Gd2Zn6Ge3 (P-62m)

The starting structure is Materials Project mp-582406.

VASP relaxed the atoms and the lattice in PBE+U, with PBE PAW potentials (Zn, Ge_d, Gd), a 520 eV cutoff, Gaussian smearing of 0.1 eV, U = 6 eV on Gd f and 4×4×3 k-points along the computed cell's own vectors. The spins are collinear and spin–orbit coupling is left out, so no moment has an orbital part. An atom's moment is the part within a sphere round it, so the atoms' moments needn't add up to the cell's. In a test, a search of spin orders like the one below ended with antiparallel spins for three in four known antiferromagnets, and with parallel ones for seven in eight ferromagnets.

Computing times, on virtual CPUs of a shared server
Method | k-points | Work | Runs | Total CPU time
PBE+U (VASP) | 4×4×3 | 1 cell of 22 atoms, relaxed | 8 | 13 h
A total includes any relaxation, mostly from another method's geometry, and further runs for band edges, spin states, other properties or references, whose cells and meshes can differ.

The PBE+U formation energy is against the pure elements, each relaxed by the same method, and has no fitted corrections. In a test on known compounds, such values lay typically 0.05 eV per atom from measured enthalpies, and over 0.18 in one case of ten. It doesn't show whether the crystal is stable against other compounds.

Property | Method and value
Net spin moment of the 22-atom cell | PBE+U gives 0.00 μB
Formation energy | PBE+U gives −0.374 eV/atom
Volume | PBE+U gives 18.58 Å³ per atom

In PBE+U the state given has antiparallel spins that cancel, and no gap or one of under 0.1 eV. Its spins started with sizes of 7 μB on Gd. The cell was doubled to hold this order. The crystal was first relaxed from a start with parallel spins, and two other patterns of signs were then tried at that geometry. The lower lay 8 meV per atom of Gd below the first state, so it was relaxed in its turn and is the one given. The first had parallel spins, with a net moment of 28.38 μB for this cell. So small a difference leaves the true order open. The relaxation kept the symmetry of the atoms and their starting spins. Any distortions of under 0.02 Å were then averaged out.

The crystal is hexagonal (P-62m). Its 22-atom cell in JSON:
{"lattice_angstrom": [[7.6244, 0.0, 0.0], [-3.8122, 6.6029, 0.0], [0.0, 0.0, 8.1185]], "species": ["Zn", "Zn", "Zn", "Zn", "Zn", "Zn", "Zn", "Zn", "Zn", "Zn", "Zn", "Zn", "Ge", "Ge", "Ge", "Ge", "Ge", "Ge", "Gd", "Gd", "Gd", "Gd"], "fractional": [[0.2849, 0.2849, 0.25], [0.1905, 0.0, 0.0], [0.7151, 0.0, 0.25], [0.0, 0.1905, 0.0], [0.8095, 0.8095, 0.0], [0.0, 0.7151, 0.25], [0.2849, 0.2849, 0.75], [0.1905, 0.0, 0.5], [0.7151, 0.0, 0.75], [0.0, 0.1905, 0.5], [0.8095, 0.8095, 0.5], [0.0, 0.7151, 0.75], [0.3873, 0.0, 0.25], [0.6127, 0.6127, 0.25], [0.0, 0.3873, 0.25], [0.3873, 0.0, 0.75], [0.6127, 0.6127, 0.75], [0.0, 0.3873, 0.75], [0.6667, 0.3333, 0.0], [0.3333, 0.6667, 0.0], [0.6667, 0.3333, 0.5], [0.3333, 0.6667, 0.5]]}

Spin moments in μB, in the same order of atoms:
PBE+U: 0.00 0.00 0.00 0.00 0.00 0.00 0.00 0.00 0.00 0.00 0.00 0.00 0.00 0.00 0.00 0.00 0.00 0.00 6.93 −6.93 −6.93 6.93

The measured lattice constant a is 7.5939 Å (Grytsiv et al., 2003; the middle of 3 reports), while PBE+U gives 7.624 Å. The measured lattice constant c is 4.0295 Å (Grytsiv et al., 2003; the middle of 3 reports), while PBE+U gives 4.059 Å.